Relaxed structures: Sc2Ta2Al3

In Sc2Ta2Al3, every Ta atom was replaced by Zr, Nb or Hf. Each began in the structure of Sc2Ta2Al3, and the atoms and the lattice relaxed within its symmetry.

Sc2Zr2Al3 (P6/mmm), held on the lattice of Sc2Ta2Al3, relaxed in PBEsol (VASP):
{"group": "P6/mmm", "cell": {"a": 5.23, "c": 5.262}, "sites": [["Al", "3f", 0, 0.5, 0], ["Sc", "2d", "1/3", "2/3", 0.5], ["Zr", "2e", 0, 0, 0.2573]]}
